SrAg2O2 (P-3m1)

SrAg2O2 was built from SrAg2S2 (P-3m1) by replacing S by O.

How was it computed?
We optimised the atoms and lattice with plane-wave r2SCAN in our DFT code, keeping the symmetry. We then ran RPA@r2SCAN (VASP) on the result. For comparison we relaxed it with PBEsol (our DFT code) and the machine-learned potential SevenNet-0.

Computing times, on virtual CPUs of a shared Intel Xeon server
Method | k-points | One run
r2SCAN (our DFT code) | 12×12×6 | 58 s on 1 CPU
r2SCAN (VASP) | 12×12×6 | not given
PBEsol (our DFT code) | 12×12×6 | 61 s on 1 CPU
SCAN (VASP) | 12×12×6 | not given
HSE06 (our DFT code) | 11×11×6 | 51 s on 6 CPUs
RPA@r2SCAN (VASP) | n/a | not given
SevenNet-0 | n/a | under 1 s on 1 CPU
One run is the wall time to compute the 5-atom cell from scratch, at fixed geometry with those k-points, plus any analysis of its bands, orbitals and charges, which differs between methods. The RPA's time for a cell covers about twenty starts of its program, on the primitive cell and several k-meshes, which count as one run.

A machine-learned potential finds that this structure, once disturbed, distorts and gains at least 117 meV per atom. The RPA's numerical error is about 5 meV per atom in a crystal with a clear gap and 15 in one without, or at times three times that, so it doesn't resolve smaller differences. The density of states is a broadened average over interpolated bands, and can be 20% or more from the value at the Fermi level itself.

Where are the atoms?
The crystal is trigonal, P-3m1 (No. 164), with a = 3.648 Å, c = 6.873 Å. Its sites are O 2d (2/3, 1/3, 0.201); Sr 1a (0, 0, 0); Ag 2d (1/3, 2/3, 0.367).

What is known of its stability?
At 0 K, r2SCAN finds no imaginary vibration at the zone centre.

What does the calculation predict?
Property | r2SCAN | PBEsol | RPA@r2SCAN | SevenNet-0
Formation energy (eV/atom) | −1.167 | −1.039 | −1.168 | −1.065
Volume per atom (Å³) | 15.84 | 15.39 | n/a | 16.95
Bulk modulus (GPa) | n/a | 98 | n/a | 86
Density of states at E_F (states/eV per atom) | 0.40 | 0.50 | n/a | n/a
Shear modulus (GPa) | n/a | 29 | n/a | 26
Debye temperature from elasticity (K) | n/a | 270 | n/a | 261
Highest phonon at Γ (cm⁻¹) | 370 | 370 | n/a | 374

It has no band gap in r2SCAN, and the states at the Fermi level are mainly O p and Ag d.